Computed properties of Mg2BeZnTe4 (R3m)

Mg2BeZnTe4 was built from Mg2HgZnTe4 (R3m; itself made from ZnTe by substitution) by replacing Hg by Be.

How was it computed?
VASP relaxed the cell in PBE, with PBE PAW potentials (Be, Mg, Zn, Te), a 450 eV cutoff, Gaussian smearing of 0.02 eV. A copy was also relaxed with the machine-learned potential MACE-MPA-0.

Computing times, on virtual CPUs of a shared server
Method | k-points | One run
PBE (VASP) | 6×6×6 | 2.5 min on 1 CPU
MACE-MPA-0 | n/a | under 1 s on 1 CPU
One run is the wall time to compute the 8-atom cell from scratch, at fixed geometry with those k-points, plus any analysis of its bands, orbitals and charges, which differs between methods.

Spin-orbit coupling is left out of the properties listed below, though the crystal holds Te.

Where are the atoms?
data_Mg2BeZnTe4
_symmetry_space_group_name_H-M 'R3m'
_symmetry_Int_Tables_number 160
_cell_length_a 4.378
_cell_length_b 4.378
_cell_length_c 43.588
_cell_angle_alpha 90
_cell_angle_beta 90
_cell_angle_gamma 120
loop_
_atom_site_label
_atom_site_fract_x
_atom_site_fract_y
_atom_site_fract_z
Mg1 0 0 0.8701
Mg2 0 0 0.6264
Zn1 0 0 0.3792
Te1 0 0 0.0663
Te2 0 0 0.8054
Te3 0 0 0.5621
Te4 0 0 0.318
Be1 0 0 0.1224

What does the calculation predict?
Property | PBE | MACE-MPA-0
Band gap (eV) | 1.72 | n/a
Formation energy (eV/atom) | −0.588 | −0.618
Volume per atom (Å³) | 30.15 | 30.27
Bulk modulus (GPa) | n/a | 46
Harmonic-mean electron mass (m_e) | 0.144 | n/a
Harmonic-mean hole mass (m_e) | 0.34 | n/a

In PBE the gap is direct; the valence edge is mainly Te p; the conduction edge is mainly Zn s and Te s.

What is known of its stability?
At 0 K, MACE-MPA-0 finds no imaginary vibration in a supercell of 32 atoms.